Relaxed structures: Sn4SeTe3

The amount of Al in Sn4SeTe3 was varied, by putting it in place of one Sn atom (next to 2 Se and 4 Te) in cells of 32, 16 and 8 atoms. In each cell the atoms and the lattice relaxed.

Sn4SeTe3 (C2/m), relaxed in PBEsol (VASP):
{"group": "C2/m", "cell": {"a": 14.552, "b": 4.391, "c": 7.578, "beta": 99.88}, "sites": [["Se", "2d", 0, 0.5, 0.5], ["Sn", "4i", 0.118, 0, 0.385], ["Sn", "4i", 0.1235, 0.5, 0.8625], ["Te", "2a", 0, 0, 0], ["Te", "4i", 0.2426, 0.5, 0.2481]]}

Sn4SeTe3 (C2/m), relaxed in LDA (GPAW):
{"group": "C2/m", "cell": {"a": 14.411, "b": 4.345, "c": 7.494, "beta": 99.85}, "sites": [["Se", "2d", 0, 0.5, 0.5], ["Sn", "4i", 0.118, 0, 0.3849], ["Sn", "4i", 0.1235, 0.5, 0.8628], ["Te", "2a", 0, 0, 0], ["Te", "4i", 0.2427, 0.5, 0.2482]]}

Al substituting for Sn (next to 2 Se and 4 Te) in Sn4SeTe3 (C2/m), 6.25% Al, relaxed in PBEsol (VASP) (doubtful: the cells may differ in a second way, such as a distortion that only some of them made, so their differences needn't come from the stated change):
32
Lattice="5.9945 -2.2329 7.5418 7.2525 6.5204 0.0067 -8.5551 2.1634 7.4391" pbc="T T T"
Te 7.28 6.456 0.218
Sn 5.228 4.297 1.046
Te 3.068 1.942 2.021
Al 1.104 0.04 2.832
Sn 1.177 4.358 2.786
Se -0.439 1.946 3.718
Se 6.902 4.617 3.735
Sn 4.747 2.191 4.506
Sn 4.75 6.554 4.554
Te 2.818 -0.013 5.557
Te -4.485 2.163 5.645
Te 2.798 4.311 5.654
Sn 0.671 2.151 6.364
Sn 7.957 4.386 6.391
Sn 0.638 6.507 6.385
Te 5.98 2.147 7.534
Te -1.242 4.28 7.521
Te 6.006 6.448 7.548
Sn 3.962 -0.02 8.388
Sn -3.313 2.146 8.411
Sn 3.883 4.382 8.467
Te 1.935 2.114 9.435
Te 9.234 4.246 9.444
Te 1.871 6.558 9.484
Sn -0.098 4.35 10.315
Sn -0.101 -0.027 10.352
Se -1.883 2.057 11.352
Se 5.377 4.257 11.355
Sn 3.45 2.141 12.077
Sn 3.461 6.465 12.079
Te 1.543 4.215 13.209
Sn -0.677 2.106 13.933

Al substituting for Sn (next to 2 Se and 4 Te) in Sn4SeTe3 (C2/m), 6.25% Al, relaxed in LDA (CP2K) (doubtful: the cells may differ in a second way, such as a distortion that only some of them made, so their differences needn't come from the stated change):
32
Lattice="6.0048 -2.2769 7.5406 7.2035 6.4739 0.0037 -8.4996 2.1471 7.3647" pbc="T T T"
Te 7.245 6.398 0.215
Sn 5.175 4.283 1.001
Te 3.084 1.901 2.04
Sn 1.156 4.346 2.749
Al 1.075 0.049 2.794
Se -0.428 1.914 3.73
Se 6.898 4.553 3.731
Sn 4.709 2.172 4.495
Sn 4.702 6.5 4.514
Te 2.857 -0.062 5.596
Te -4.441 2.117 5.602
Te 2.804 4.24 5.635
Sn 0.666 2.116 6.31
Sn 7.909 4.345 6.341
Sn 0.611 6.464 6.312
Te 6.012 2.055 7.539
Te -1.21 4.21 7.478
Te 6.005 6.359 7.532
Sn -3.3 2.123 8.319
Sn 3.967 -0.044 8.364
Sn 3.879 4.316 8.399
Te 1.978 2.046 9.417
Te 9.246 4.136 9.447
Te 1.92 6.441 9.42
Sn -0.094 4.314 10.225
Sn -0.079 -0.051 10.29
Se -1.811 1.974 11.302
Se 5.405 4.155 11.323
Sn 3.447 2.092 12.016
Sn 3.458 6.397 11.985
Te 1.578 4.134 13.142
Sn -0.633 2.051 13.831

Al substituting for Sn (next to 2 Se and 4 Te) in Sn4SeTe3 (C2/m), 12.5% Al, relaxed in PBEsol (VASP):
16
Lattice="-7.2234 -2.1863 -0.0205 1.2944 4.3663 -7.3567 1.281 -4.3346 -7.3406" pbc="T T T"
Te -4.618 -2.123 -14.583
Te -1.551 -0.057 -12.842
Al -3.515 -2.161 -11.883
Se -5.099 -4.116 -11.104
Se -5.144 -0.194 -11.133
Sn 0.107 0 -10.222
Te -1.942 -2.181 -9.323
Te -1.829 2.208 -9.18
Sn -3.976 -4.34 -8.375
Sn -4.014 -0.012 -8.363
Te 1.268 0.007 -7.34
Sn -0.806 -2.177 -6.361
Sn -0.668 2.209 -6.316
Te -2.816 0.113 -5.461
Sn -4.724 -2.18 -4.526
Sn -1.21 -0.022 -2.806

Al substituting for Sn (next to 2 Se and 4 Te) in Sn4SeTe3 (C2/m), 12.5% Al, relaxed in LDA (CP2K):
16
Lattice="-7.1846 -2.1639 -0.0162 1.2889 4.3309 -7.3201 1.2809 -4.2986 -7.3025" pbc="T T T"
Te -4.574 -2.104 -14.516
Te -1.517 -0.051 -12.779
Al -3.491 -2.135 -11.811
Se -5.113 -0.168 -11.056
Se -5.083 -4.108 -11.036
Sn 0.106 0.009 -10.165
Te -1.92 -2.155 -9.264
Te -1.832 2.182 -9.139
Sn -3.953 -4.296 -8.326
Sn -3.993 -0.005 -8.314
Te 1.269 0.001 -7.308
Sn -0.795 -2.152 -6.326
Sn -0.667 2.194 -6.296
Te -2.772 0.102 -5.439
Sn -4.696 -2.154 -4.511
Sn -1.213 -0.014 -2.783

Al substituting for Sn (next to 2 Se and 4 Te) in Sn4SeTe3 (C2/m), 25% Al, relaxed in PBEsol (VASP):
8
Lattice="0 4.1773 0 -1.4315 0 7.4195 7.2157 -2.0887 -0.1163" pbc="T T T"
Te 0 0 0.153
Sn 5.129 0 0.949
Te 2.987 2.089 1.904
Al 1.138 0 2.824
Se -0.423 2.089 3.547
Sn 4.675 2.089 4.486
Te 2.615 0 5.361
Sn 0.514 2.089 6.395

Al substituting for Sn (next to 2 Se and 4 Te) in Sn4SeTe3 (C2/m), 25% Al, relaxed in LDA (GPAW):
8
Lattice="0 4.1431 0 -1.4022 0 7.3367 7.1492 -2.0716 -0.0994" pbc="T T T"
Te -0.003 0 0.149
Sn 5.088 0 0.938
Te 2.967 2.072 1.893
Al 1.135 0 2.788
Se -0.423 2.072 3.527
Sn 4.643 2.072 4.439
Te 2.604 0 5.329
Sn 0.529 2.072 6.317
